Relaxed structures: NbNiAl2

A uniaxial stress strained NbNiAl2 along [100]. Positive strain is tensile. The atoms and the rest of the lattice relaxed, so that the only stress is the imposed one.

NbNiAl2 (I-4m2), -1% uniaxial strain along [100], relaxed in PBE (VASP):
{"group": "Imm2", "cell": {"a": 3.766, "b": 3.831, "c": 8.217}, "sites": [["Al", "2a", 0, 0, 0.7497], ["Al", "2b", 0, 0.5, 0.5024], ["Nb", "2b", 0, 0.5, 0.998], ["Ni", "2a", 0, 0, 0.25]]}

NbNiAl2 (I-4m2), +1% uniaxial strain along [100], relaxed in PBE (VASP):
{"group": "Imm2", "cell": {"a": 3.775, "b": 3.842, "c": 8.189}, "sites": [["Al", "2a", 0, 0, 0.5024], ["Al", "2b", 0, 0.5, 0.7496], ["Nb", "2a", 0, 0, 0.9979], ["Ni", "2b", 0, 0.5, 0.2501]]}

NbNiAl2 (I-4m2), +2% uniaxial strain along [100], relaxed in PBE (VASP):
{"group": "Imm2", "cell": {"a": 3.745, "b": 3.88, "c": 8.189}, "sites": [["Al", "2a", 0, 0, 0.7492], ["Al", "2b", 0, 0.5, 0.505], ["Nb", "2b", 0, 0.5, 0.9957], ["Ni", "2a", 0, 0, 0.2501]]}

NbNiAl2 (I-4m2), +2% uniaxial strain along [100], other dimensions held, relaxed in PBE (VASP):
{"group": "Imm2", "cell": {"a": 3.804, "b": 3.88, "c": 8.199}, "sites": [["Al", "2a", 0, 0, 0.7495], ["Al", "2b", 0, 0.5, 0.5029], ["Nb", "2b", 0, 0.5, 0.9975], ["Ni", "2a", 0, 0, 0.2502]]}
